Au2ZnGe (P4/mmm)

This crystal was modelled from Pd2ZnGe (P4/mmm; itself made from PdIn by substitution) by replacing Pd by Au.

How was it computed?
The geometry is from PBEsol (GPAW, 600 eV cutoff) under symmetry constraints. Values from the machine-learned potential MACE-MPA-0 and PBE (VASP) follow a separate relaxation.

Computing times, on virtual CPUs of a shared server
Method | k-points | One run
PBEsol (GPAW) | 12×12×6 | 2.5 min on 2 CPUs
PBE (VASP) | 12×12×6 | not given
r2SCAN (VASP) | 12×12×6 | not given
MACE-MPA-0 | n/a | under 1 s on 1 CPU
One run is the wall time to compute the 4-atom cell from scratch, at fixed geometry with those k-points, plus any analysis of its bands, orbitals and charges, which differs between methods.

The cell's proportions changed by 43% as it relaxed. Relaxed with PBEsol (VASP) in place of PBEsol (GPAW), this cell has proportions that differ by 2%, so its geometry is uncertain. The density of states is a broadened average over interpolated bands, and can be 20% or more from the value at the Fermi level itself. The Fermi velocity is from interpolated bands, which at times puts it 10 to 20% too low.

Where are the atoms?
data_Au2ZnGe
_symmetry_space_group_name_H-M 'P4/mmm'
_symmetry_Int_Tables_number 123
_cell_length_a 2.899
_cell_length_b 2.899
_cell_length_c 7.978
_cell_angle_alpha 90
_cell_angle_beta 90
_cell_angle_gamma 90
loop_
_atom_site_label
_atom_site_fract_x
_atom_site_fract_y
_atom_site_fract_z
Zn1 0 0 0.5
Ge1 0 0 0
Au1 0.5 0.5 0.2741

What does the calculation predict?
Property | PBEsol | MACE-MPA-0 | PBE
Formation energy (eV/atom) | −0.053 | −0.038 | −0.029
Volume per atom (Å³) | 16.76 | 17.60 | 17.61
Density of states at E_F (states/eV per atom) | 0.32 | n/a | 0.32
Highest phonon at Γ (cm⁻¹) | 173 | 150 | n/a
Mean Fermi velocity (10⁵ m/s) | 9.0 | n/a | 8.9

It has no band gap in PBEsol.

What is known of its stability?
At 0 K, PBEsol finds no imaginary vibration at the zone centre, though PBEsol in the program VASP finds a vibration that is very soft or unstable.